Relaxed structures: B5PBi2Sb2

In B5PBi2Sb2, every B atom was replaced by Al or In. Each began in the structure of B5PBi2Sb2, and the atoms and the lattice relaxed within its symmetry.

Al5PBi2Sb2 (I-4m2), relaxed in PBEsol (VASP):
{"group": "I-4m2", "cell": {"a": 4.314, "c": 30.366}, "sites": [["Al", "2a", 0, 0, 0], ["Al", "4e", 0, 0, 0.2103], ["Al", "4e", 0, 0, 0.3919], ["Bi", "4f", 0, 0.5, 0.054], ["P", "2c", 0, 0.5, 0.25], ["Sb", "4f", 0, 0.5, 0.6592]]}

In5PBi2Sb2 (I-4m2), relaxed in PBEsol (VASP):
{"group": "I-4m2", "cell": {"a": 4.572, "c": 32.371}, "sites": [["Bi", "4f", 0, 0.5, 0.0539], ["In", "2a", 0, 0, 0], ["In", "4e", 0, 0, 0.2093], ["In", "4e", 0, 0, 0.392], ["P", "2c", 0, 0.5, 0.25], ["Sb", "4f", 0, 0.5, 0.6585]]}
